Relaxed structures: Ti2Nb3Ru5

The outermost plane of Ru on both faces of a (100) film of Ti2Nb3Ru5 was replaced by Al, Co or Ni. The film has 20 atoms in its cell. They relaxed, at the in-plane lattice that an earlier step gave it.

A (100) film of Ti2Nb3Ru5, about 13 Å thick ({211} on the underlying cubic axes), relaxed in PBEsol:
20
Lattice="5.3506 0 0 0 4.3157 0 0 0 24.7011" pbc="T T F"
Ti 2.24 2.158 6.657
Ru 4.95 2.158 6.797
Nb 4.031 0 7.71
Ru 1.465 0 7.888
Nb 0.378 2.158 9.104
Ru 3.067 2.158 9.194
Nb 2.166 0 10.44
Ru 4.816 0 10.437
Ru 1.242 2.158 11.736
Ti 3.955 2.158 11.735
Ti 0.357 0 12.966
Ru 3.069 0 12.965
Nb 2.145 2.158 14.261
Ru 4.846 2.158 14.264
Ru 1.245 0 15.507
Nb 3.933 0 15.597
Ru 2.847 2.158 16.813
Nb 0.281 2.158 16.991
Ru 4.712 0 17.904
Ti 2.071 0 18.045

A (100) film of Ti2Nb3Ru5, about 13 Å thick ({211} on the underlying cubic axes), relaxed in r2SCAN:
20
Lattice="5.3506 0 0 0 4.3157 0 0 0 24.7011" pbc="T T F"
Ti 2.218 2.158 6.569
Ru 4.961 2.158 6.721
Nb 4.015 0 7.633
Ru 1.458 0 7.849
Nb 0.352 2.158 9.044
Ru 3.046 2.158 9.173
Nb 2.163 0 10.414
Ru 4.814 0 10.417
Ru 1.245 2.158 11.727
Ti 3.957 2.158 11.727
Ti 0.355 0 12.974
Ru 3.067 0 12.974
Nb 2.148 2.158 14.287
Ru 4.848 2.158 14.284
Ru 1.265 0 15.528
Nb 3.96 0 15.657
Ru 2.854 2.158 16.852
Nb 0.297 2.158 17.068
Ru 4.701 0 17.98
Ti 2.093 0 18.132

A (100) film of Ti2Nb3Ru5, about 13 Å thick ({211} on the underlying cubic axes), with Al for the outermost Ru, relaxed in PBEsol:
20
Lattice="5.3506 0 0 0 4.3157 0 0 0 24.39" pbc="T T F"
Al 0.606 2.158 6.233
Ti 3.228 2.158 6.722
Ru 1.938 0 7.442
Nb 4.675 0 7.644
Nb 0.455 2.158 8.952
Ru 3.205 2.158 9.113
Nb 2.106 0 10.126
Ru 4.803 0 10.404
Ru 1.273 2.158 11.575
Ti 3.917 2.158 11.591
Ti 0.394 0 12.799
Ru 3.039 0 12.815
Ru 4.859 2.158 13.986
Nb 2.205 2.158 14.264
Ru 1.106 0 15.277
Nb 3.856 0 15.438
Nb 4.987 2.158 16.746
Ru 2.374 2.158 16.948
Ti 1.084 0 17.668
Al 3.705 0 18.157

A (100) film of Ti2Nb3Ru5, about 13 Å thick ({211} on the underlying cubic axes), with Al for the outermost Ru, relaxed in r2SCAN:
20
Lattice="5.3506 0 0 0 4.3157 0 0 0 24.39" pbc="T T F"
Al 0.562 2.158 6.159
Ti 3.189 2.158 6.653
Ru 1.913 0 7.389
Nb 4.646 0 7.574
Nb 0.43 2.158 8.904
Ru 3.182 2.158 9.079
Nb 2.11 0 10.108
Ru 4.804 0 10.381
Ru 1.27 2.158 11.566
Ti 3.918 2.158 11.583
Ti 0.394 0 12.807
Ru 3.042 0 12.824
Ru 4.858 2.158 14.009
Nb 2.201 2.158 14.282
Ru 1.13 0 15.311
Nb 3.882 0 15.486
Nb 5.016 2.158 16.816
Ru 2.399 2.158 17.001
Ti 1.122 0 17.737
Al 3.75 0 18.231

A (100) film of Ti2Nb3Ru5, about 13 Å thick ({211} on the underlying cubic axes), with Co for the outermost Ru, relaxed in PBEsol:
20
Lattice="5.3506 0 0 0 4.3157 0 0 0 24.39" pbc="T T F"
Ti 2.18 2.158 6.553
Co 4.951 2.158 6.811
Nb 4.044 0 7.531
Ru 1.416 0 7.735
Nb 0.37 2.158 8.977
Ru 3.07 2.158 9.019
Nb 2.166 0 10.279
Ru 4.81 0 10.286
Ru 1.243 2.158 11.581
Ti 3.945 2.158 11.575
Ti 0.366 0 12.815
Ru 3.069 0 12.809
Nb 2.145 2.158 14.111
Ru 4.852 2.158 14.104
Ru 1.241 0 15.371
Nb 3.942 0 15.413
Ru 2.895 2.158 16.655
Nb 0.268 2.158 16.859
Co 4.712 0 17.579
Ti 2.132 0 17.837

A (100) film of Ti2Nb3Ru5, about 13 Å thick ({211} on the underlying cubic axes), with Co for the outermost Ru, relaxed in r2SCAN:
20
Lattice="5.3506 0 0 0 4.3157 0 0 0 24.39" pbc="T T F"
Ti 2.14 2.158 6.468
Co 4.936 2.158 6.757
Nb 4.026 0 7.449
Ru 1.404 0 7.691
Nb 0.348 2.158 8.932
Ru 3.053 2.158 8.987
Nb 2.167 0 10.256
Ru 4.81 0 10.26
Ru 1.243 2.158 11.573
Ti 3.946 2.158 11.57
Ti 0.365 0 12.82
Ru 3.068 0 12.817
Nb 2.145 2.158 14.134
Ru 4.853 2.158 14.13
Ru 1.259 0 15.403
Nb 3.963 0 15.458
Ru 2.907 2.158 16.699
Nb 0.286 2.158 16.941
Co 4.726 0 17.633
Ti 2.172 0 17.922

A (100) film of Ti2Nb3Ru5, about 13 Å thick ({211} on the underlying cubic axes), with Ni for the outermost Ru, relaxed in PBEsol:
20
Lattice="5.3506 0 0 0 4.3157 0 0 0 24.39" pbc="T T F"
Ti 2.328 2.158 6.621
Ni 5.108 2.158 6.625
Nb 4.068 0 7.554
Ru 1.409 0 7.751
Nb 0.344 2.158 8.919
Ru 3.069 2.158 9.06
Nb 2.146 0 10.263
Ru 4.803 0 10.317
Ru 1.247 2.158 11.573
Ti 3.953 2.158 11.572
Ti 0.358 0 12.818
Ru 3.065 0 12.817
Nb 2.166 2.158 14.127
Ru 4.86 2.158 14.073
Ru 1.243 0 15.33
Nb 3.968 0 15.471
Ru 2.902 2.158 16.639
Nb 0.244 2.158 16.836
Ti 1.984 0 17.769
Ni 4.554 0 17.765

A (100) film of Ti2Nb3Ru5, about 13 Å thick ({211} on the underlying cubic axes), with Ni for the outermost Ru, relaxed in r2SCAN:
20
Lattice="5.3506 0 0 0 4.3157 0 0 0 24.39" pbc="T T F"
Ti 2.289 2.158 6.54
Ni 5.08 2.158 6.572
Nb 4.05 0 7.473
Ru 1.395 0 7.703
Nb 0.328 2.158 8.877
Ru 3.054 2.158 9.018
Nb 2.146 0 10.24
Ru 4.8 0 10.291
Ru 1.247 2.158 11.566
Ti 3.953 2.158 11.564
Ti 0.359 0 12.826
Ru 3.065 0 12.824
Ru 4.862 2.158 14.099
Nb 2.166 2.158 14.15
Ru 1.258 0 15.372
Nb 3.984 0 15.513
Ru 2.917 2.158 16.687
Nb 0.261 2.158 16.917
Ti 2.022 0 17.85
Ni 4.582 0 17.818
